Orthorhombic MgCdHgSe3 from first principles

MgCdHgSe3 was derived from MgCdHgS3 (Imm2; itself made from CdS by substitution) by rearranging the Mg and Cd atoms into a pattern of space group C2221, then replacing S by Se.

How was it computed?
The geometry is from r2SCAN (VASP, 450 eV cutoff) under symmetry constraints. Single-point runs followed with the hybrid HSE06 (VASP). Values from PBEsol (VASP) and the machine-learned potential PET-MAD-S 1.6+D3(BJ) follow a separate relaxation.

Computing times, on virtual CPUs of a shared Intel Xeon server
Method | k-points | One run
r2SCAN (VASP) | 4×4×4 | 6.3 min on 1 CPU
PBEsol (VASP) | 4×4×4 | 3.7 min on 1 CPU
r2SCAN+D4 (VASP) | 4×4×4 | 9.9 min on 1 CPU
HSE06 (VASP) | 3×3×3 | 3.2 min on 16 CPUs
MN12-SX (VASP) | 3×3×3 | 5.1 min on 16 CPUs
PET-MAD-S 1.6+D3(BJ) | n/a | under 1 s on 1 CPU
One run is the wall time to compute the 12-atom cell from scratch, at fixed geometry with those k-points, plus any analysis of its bands, orbitals and charges, which differs between methods.

Spin-orbit coupling is left out of the properties listed below, though the crystal holds Hg.

Where are the atoms?
The crystal is orthorhombic, C2221 (No. 20), with a = 6.094 Å, b = 18.193 Å, c = 6.102 Å. Its sites are Mg 4b (0, 0.0819, 3/4); Cd 4b (0, 0.5817, 1/4); Se 8c (0.252, 0.3370, 0.490), 4a (0.763, 0, 0); Hg 4b (0, 0.2463, 1/4). Mg has 4 Se at 2.57 to 2.58 Å; Cd has 4 Se at 2.66 to 2.67 Å; Hg has 4 Se at 2.66 to 2.69 Å.

What does the calculation predict?
Property | r2SCAN | HSE06 | PBEsol | PET-MAD-S 1.6+D3(BJ)
Band gap (eV) | 1.04 | 1.50 | 0.55 | n/a
Formation energy (eV/atom) | −0.813 | n/a | −0.650 | −0.813
Volume per atom (Å³) | 28.19 | n/a | 27.76 | 27.76
Bulk modulus (GPa) | 50 | n/a | 50 | 48
Harmonic-mean electron mass (m_e) | 0.111 | n/a | 0.065 | n/a
Harmonic-mean hole mass (m_e) | 0.29 | n/a | 0.19 | n/a
Shear modulus (GPa) | 15 | n/a | 15 | 15

In r2SCAN the gap is direct; the valence edge is mainly Se p.

What is known of its stability?
At 0 K, PBEsol finds no imaginary vibration at the zone centre.